Monoclinic Cu2CaSnSe3S from first principles

This crystal was built from Cu2CdSnSe4 (I-42m) by replacing 25% of the Se by S in an ordered pattern, then replacing Cd by Ca.

Method
Our DFT code relaxed the cell in r2SCAN, with our DFT code's soft PAW datasets, plane waves to 500 eV, Gaussian smearing of 0.02 eV. A copy was also relaxed with the hybrid HSE06 (our DFT code) and PBEsol (our DFT code).

Computing times, on virtual CPUs of a shared AMD EPYC server
Method | k-points | One run
r2SCAN (our DFT code) | 6×6×6 | 3.4 min on 1 CPU
PBEsol (our DFT code) | 6×6×6 | 1.9 min on 1 CPU
MS-PBEl (VASP) | 6×6×6 | not given
r2SCAN (our DFT code, second run) | 6×6×6 | 1.7 min on 1 CPU
HSE03 (our DFT code) | 3×3×3 | 91 s on 1 CPU
HSE06 (our DFT code) | 3×3×3 | 94 s on 1 CPU
One run is the wall time to compute the 8-atom cell from scratch, at fixed geometry with those k-points, plus any analysis of its bands, orbitals and charges, which differs between methods. Semilocal runs correct the energies, forces and stresses of HSE03 (our DFT code) and HSE06 (our DFT code) for a coarse k-mesh, and a single run's time leaves them out.

The formation energy's elemental references include the S8 molecule. The HSE06 k-mesh is coarse, which can put its gap about 0.1 eV off.

Structure
{"space_group": "Cm (No. 8)", "abc_angstrom": [8.7, 8.484, 6.869], "angles": [90, 128.51, 90], "sites": [["Cu", "4b", 0.0064, 0.2631, 0.5129], ["S", "2a", 0.5812, 0, 0.714], ["Se", "4b", 0.1497, 0.2638, 0.2946], ["Se", "2a", 0.1292, 0, 0.7057], ["Ca", "2a", 0.9733, 0, 0.964], ["Sn", "2a", 0.5042, 0, 0.0013]]}

Properties
Property | r2SCAN | HSE06 | PBEsol
Band gap (eV) | 0.72 | 1.60 | 0.38
Formation energy (eV/atom) | −0.778 | −0.804 | −0.646
Volume per atom (Å³) | 24.80 | 25.17 | 24.21
Bulk modulus (GPa) | n/a | n/a | 57
Harmonic-mean electron mass (m_e) | 0.169 | 0.206 | 0.108
Shear modulus (GPa) | n/a | n/a | 10

In r2SCAN the gap is nearly direct; the valence edge is mainly Cu d and Se p.

Stability
At 0 K, r2SCAN finds no imaginary vibration at the zone centre.